Relaxed structures: La2CdPb

In La2CdPb, every Pb atom was replaced by Ge or Sn. Each began in the structure of La2CdPb, and the atoms and the lattice relaxed within its symmetry.

La2CdGe (Amm2), held on the lattice of La2CdPb, relaxed in PBE (VASP):
{"group": "Amm2", "cell": {"a": 4.684, "b": 4.699, "c": 12.129}, "sites": [["Cd", "2b", 0.5, 0, 0.9259], ["Ge", "2a", 0, 0, 0.0818], ["La", "2a", 0, 0, 0.359], ["La", "2b", 0.5, 0, 0.6333]]}
